Relaxed structures from a DFT study of interstitial Ru in Sb2Te3 (R-3m)

They can include metastable forms and reference structures, such as a clean host or a free molecule. Learned potentials proposed many of the starting structures, and made any amorphous part.

A periodic cell (20 Sb and 30 Te atoms), relaxed in HSE06:
50
Lattice="10.7161 -3.7122 0 -4.2864 2.4748 -10.3073 0 14.8487 0" pbc="T T T"
Te 6.419 -1.229 -10.292
Te -0.01 2.469 -10.294
Te 4.278 2.474 -10.301
Te -2.152 6.184 -10.305
Te 2.131 6.187 -10.304
Te 6.418 6.196 -10.304
Te -0.004 9.89 -10.286
Te 4.276 9.904 -10.297
Te -2.151 13.62 -10.279
Te 2.141 13.61 -10.301
Sb 2.116 1.232 -8.369
Sb 2.115 8.677 -8.35
Sb 6.395 1.247 -8.307
Sb -0.035 4.944 -8.335
Sb 4.255 4.955 -8.282
Sb -2.141 8.686 -8.342
Sb 6.397 8.682 -8.346
Sb -0.023 12.387 -8.332
Sb 4.263 12.386 -8.339
Sb -2.176 16.088 -8.335
Te 4.257 0.009 -6.657
Te 2.108 3.717 -6.66
Te -0.033 7.444 -6.668
Te 4.259 7.436 -6.65
Te -2.16 11.147 -6.66
Te 2.118 11.147 -6.665
Te 6.402 11.144 -6.655
Te -0.027 14.861 -6.664
Te -2.172 3.735 -6.647
Te 6.401 3.729 -6.644
Te 6.438 -1.245 -3.633
Te 0.006 2.475 -3.633
Te 4.288 2.465 -3.633
Te 8.574 2.473 -3.634
Te 2.141 6.191 -3.621
Te 6.433 6.17 -3.633
Te 0.008 9.888 -3.625
Te 4.295 9.889 -3.647
Te 8.585 9.897 -3.644
Te 2.148 13.597 -3.643
Sb 6.393 1.249 -1.959
Sb 2.108 1.276 -1.972
Sb -0.029 4.993 -1.963
Sb 6.415 8.678 -2.005
Sb -0.037 12.41 -1.964
Sb 4.245 12.378 -1.965
Sb 8.542 -2.421 -1.92
Sb 4.258 4.964 -1.915
Sb 8.539 4.962 -1.935
Sb 2.089 8.681 -1.947

A periodic cell (1 Ru, 20 Sb and 30 Te atoms, charge +2), relaxed in HSE06:
51
Lattice="10.7161 -3.7122 0 -4.2864 2.4748 -10.3073 0 14.8487 0" pbc="T T T"
Te 4.333 2.485 -10.294
Te 0.006 9.893 -10.188
Te 2.165 13.564 -10.192
Sb 6.313 8.74 -8.573
Sb 2.155 1.246 -8.413
Sb 1.954 8.778 -8.427
Sb 4.128 12.448 -8.359
Sb 6.425 1.151 -8.331
Sb 0.022 4.988 -8.334
Sb -2.173 8.752 -8.259
Sb -2.103 15.999 -8.349
Sb -0.098 12.475 -8.236
Sb 4.375 4.951 -8.035
Te 4.288 -0.009 -6.671
Te -2.094 3.652 -6.701
Te -0.027 7.458 -6.673
Te 2.081 11.174 -6.666
Te 6.45 3.607 -6.592
Te 2.163 3.761 -6.623
Te 6.445 10.832 -6.626
Te 0.026 14.906 -6.633
Te 4.531 7.562 -6.528
Te -2.033 11.087 -6.397
Ru 6.583 8.564 -5.093
Te 6.478 6.098 -3.877
Te 4.454 9.794 -3.797
Te 8.654 9.912 -3.788
Te -0.004 2.394 -3.652
Te 8.595 2.444 -3.681
Te 2.159 6.096 -3.693
Te 0.064 9.817 -3.717
Te 2.215 13.58 -3.69
Te 6.497 -1.188 -3.648
Te 4.289 2.495 -3.612
Sb 6.507 8.632 -2.303
Sb 8.588 4.985 -2.054
Sb 4.308 12.49 -2.07
Sb 6.424 1.346 -1.981
Sb -0.018 4.969 -2.047
Sb 2.018 8.524 -2.022
Sb 0.07 12.36 -2.003
Sb 8.53 -2.323 -1.882
Sb 2.064 1.301 -1.941
Sb 4.235 4.895 -1.879
Te 0.041 7.379 -0.167
Te 2.18 11.123 -0.085
Te 4.307 -0.108 -0.004
Te 2.176 3.701 -0.048
Te 6.473 3.714 -0.026
Te 8.634 7.392 -0.014
Te 0.018 14.806 -0.047

A periodic cell (1 Ru, 20 Sb and 30 Te atoms, net moment 2 μB), relaxed in HSE06:
51
Lattice="10.7161 -3.7122 0 -4.2864 2.4748 -10.3073 0 14.8487 0" pbc="T T T"
Te -0.016 2.446 -10.304
Te 2.154 6.206 -10.305
Te 0.016 9.896 -10.266
Te 2.14 13.614 -10.257
Sb 6.437 1.182 -8.357
Sb 0.03 4.937 -8.369
Sb 4.316 4.884 -8.353
Sb -2.132 16.094 -8.384
Sb 2.144 1.224 -8.339
Sb -2.158 8.624 -8.339
Sb 2.124 8.695 -8.336
Sb 0.021 12.426 -8.336
Sb 4.282 12.354 -8.342
Sb 6.426 8.665 -8.035
Te 4.28 0 -6.679
Te -2.144 3.707 -6.705
Te 2.14 3.738 -6.686
Te 6.416 3.694 -6.676
Te -0.033 7.432 -6.685
Te 2.109 11.164 -6.67
Te -0.01 14.885 -6.663
Te 4.253 7.407 -6.536
Te -2.105 11.122 -6.536
Te 6.394 11.207 -6.513
Ru 6.428 8.674 -5.335
Te 8.472 9.812 -3.761
Te 6.454 -1.188 -3.669
Te -0.001 2.438 -3.66
Te 6.455 6.309 -3.724
Te 4.371 9.839 -3.715
Te 4.29 2.485 -3.642
Te 8.579 2.493 -3.63
Te 2.142 6.154 -3.636
Te 0.053 9.865 -3.632
Te 2.17 13.58 -3.639
Sb 8.539 -2.429 -2.07
Sb 2.101 1.229 -1.993
Sb 6.421 1.276 -1.979
Sb 4.273 4.958 -1.971
Sb 8.579 4.974 -1.988
Sb 2.171 8.617 -1.973
Sb 0.031 12.314 -1.964
Sb 4.277 12.35 -1.974
Sb -0.013 5.002 -1.921
Sb 6.484 8.642 -1.904
Te 0.006 7.443 -0.058
Te 2.129 11.142 -0.074
Te 8.566 -0.009 -0.014
Te 2.155 3.736 -0.022
Te 8.573 7.429 0.001
Te 10.71 11.122 -0.009

A periodic cell (1 Ru, 20 Sb and 30 Te atoms, charge -2), relaxed in HSE06:
51
Lattice="10.7161 -3.7122 0 -4.2864 2.4748 -10.3073 0 14.8487 0" pbc="T T T"
Te 0.021 2.476 -10.275
Te -0.035 9.949 -10.293
Te -2.158 13.615 -10.274
Te 6.414 13.558 -10.3
Te 2.108 13.61 -9.891
Sb 0.041 4.95 -8.361
Sb -2.161 8.608 -8.428
Sb 2.161 8.671 -8.367
Sb 6.471 1.213 -8.327
Sb 2.145 1.284 -8.308
Sb 4.273 4.935 -8.347
Sb 6.477 8.629 -8.301
Sb 4.32 12.331 -8.314
Sb -0.091 12.364 -8.295
Sb -2.135 16.041 -8.272
Te 4.285 -0.029 -6.651
Te 6.404 3.667 -6.663
Te 4.239 7.449 -6.688
Te -0.049 7.47 -6.702
Te 2.084 11.146 -6.661
Te -2.142 3.728 -6.645
Te 2.151 3.914 -6.581
Te -2.304 11.05 -6.615
Te 6.527 11.111 -6.564
Te -0.002 14.923 -6.602
Te 1.937 13.689 -3.863
Te 0.156 2.609 -3.832
Te 6.435 5.86 -3.844
Te 6.414 -1.321 -3.699
Te 4.329 2.418 -3.657
Te 8.62 2.388 -3.651
Te 2.23 6.273 -3.666
Te -0.004 9.914 -3.684
Te 8.482 9.913 -3.734
Te 4.321 9.961 -3.664
Sb 2.086 1.239 -2.171
Sb 8.541 4.916 -2.062
Ru 6.474 11.162 -2.138
Sb -0.084 12.477 -2.107
Sb 6.447 1.12 -1.967
Sb 0.092 4.942 -2.047
Sb 4.341 4.925 -2.036
Sb 2.14 8.718 -1.958
Sb 6.406 8.584 -1.93
Sb 4.231 12.419 -1.911
Sb 8.674 -2.457 -1.841
Te 8.604 0.018 -0.025
Te 2.147 3.671 -0.014
Te 6.435 3.702 -0.018
Te 8.525 7.447 -0.043
Te 0.005 7.458 -0.031

A periodic cell (1 Ru, 20 Sb and 30 Te atoms, charge +2), relaxed in DD-RSH-CAM:
51
Lattice="10.7161 -3.7122 0 -4.2864 2.4748 -10.3073 0 14.8487 0" pbc="T T T"
Te 4.331 2.494 -10.289
Te 0.009 9.896 -10.194
Te 2.155 13.569 -10.203
Sb 6.34 8.719 -8.559
Sb 2.165 1.248 -8.384
Sb 1.983 8.769 -8.421
Sb 4.16 12.423 -8.354
Sb 6.432 1.149 -8.336
Sb 0.027 4.982 -8.329
Sb -2.173 8.716 -8.266
Sb -2.107 16.012 -8.338
Sb -0.065 12.481 -8.243
Sb 4.368 4.928 -8.08
Te -2.102 3.657 -6.674
Te 4.286 -0.009 -6.65
Te 6.447 3.601 -6.582
Te 2.16 3.757 -6.6
Te -0.017 7.459 -6.645
Te 6.432 10.868 -6.625
Te 2.09 11.172 -6.644
Te 0.019 14.915 -6.606
Te 4.496 7.568 -6.527
Te -2.076 11.116 -6.426
Ru 6.539 8.587 -5.091
Te 6.473 6.116 -3.867
Te 4.416 9.82 -3.797
Te 8.636 9.911 -3.792
Te 6.496 -1.196 -3.673
Te -0.007 2.388 -3.67
Te 8.602 2.447 -3.703
Te 2.177 6.092 -3.725
Te 0.068 9.825 -3.733
Te 2.204 13.586 -3.713
Te 4.286 2.493 -3.632
Sb 6.493 8.639 -2.261
Sb -0.008 4.951 -2.055
Sb 4.315 12.476 -2.072
Sb 2.086 1.276 -1.952
Sb 6.428 1.329 -1.989
Sb 8.603 4.969 -2.03
Sb 2.052 8.532 -2.037
Sb 0.07 12.345 -2.001
Sb 8.534 -2.354 -1.889
Sb 4.25 4.917 -1.894
Te 0.039 7.388 -0.158
Te 2.179 11.12 -0.087
Te 4.311 -0.081 -0.001
Te 2.169 3.711 -0.035
Te 6.481 3.709 -0.015
Te 8.615 7.402 -0.024
Te 0.003 14.808 -0.044

A periodic cell (1 Ru, 20 Sb and 30 Te atoms, charge -2), relaxed in r2SCAN+rVV10:
51
Lattice="10.7161 -3.7122 0 -4.2864 2.4748 -10.3073 0 14.8487 0" pbc="T T T"
Te 0.011 2.476 -10.287
Te -0.028 9.945 -10.29
Te -2.155 13.61 -10.276
Te 6.434 13.559 -10.291
Te 2.109 13.602 -9.911
Sb 0.035 4.944 -8.356
Sb -2.156 8.621 -8.401
Sb 2.152 8.67 -8.362
Sb 6.456 1.213 -8.329
Sb 2.155 1.291 -8.293
Sb 4.276 4.944 -8.341
Sb 6.468 8.647 -8.304
Sb 4.326 12.329 -8.315
Sb -0.092 12.371 -8.265
Sb -2.133 16.053 -8.271
Te 4.237 7.449 -6.654
Te -0.054 7.459 -6.663
Te 4.288 -0.015 -6.621
Te -2.149 3.729 -6.616
Te 6.401 3.686 -6.631
Te -2.29 11.052 -6.577
Te 2.096 11.146 -6.627
Te 0.011 14.926 -6.55
Te 2.146 3.895 -6.544
Te 6.511 11.116 -6.535
Te 0.121 2.569 -3.853
Te 1.992 13.644 -3.89
Te 6.417 -1.309 -3.762
Te 6.436 5.921 -3.847
Te 8.509 9.894 -3.774
Te 4.322 2.422 -3.696
Te 8.613 2.398 -3.691
Te 2.215 6.258 -3.689
Te 0 9.903 -3.704
Te 4.314 9.92 -3.705
Sb 2.1 1.228 -2.152
Ru 6.473 11.186 -2.175
Sb -0.065 12.453 -2.105
Sb 6.443 1.136 -2.005
Sb 0.072 4.934 -2.046
Sb 4.327 4.938 -2.023
Sb 8.535 4.919 -2.046
Sb 6.396 8.589 -1.957
Sb 2.134 8.708 -1.963
Sb 8.681 -2.44 -1.86
Sb 4.219 12.434 -1.928
Te 8.598 0.025 -0.021
Te 2.15 3.673 -0.031
Te 6.43 3.702 -0.023
Te -0.006 7.442 -0.034
Te 8.545 7.437 -0.031
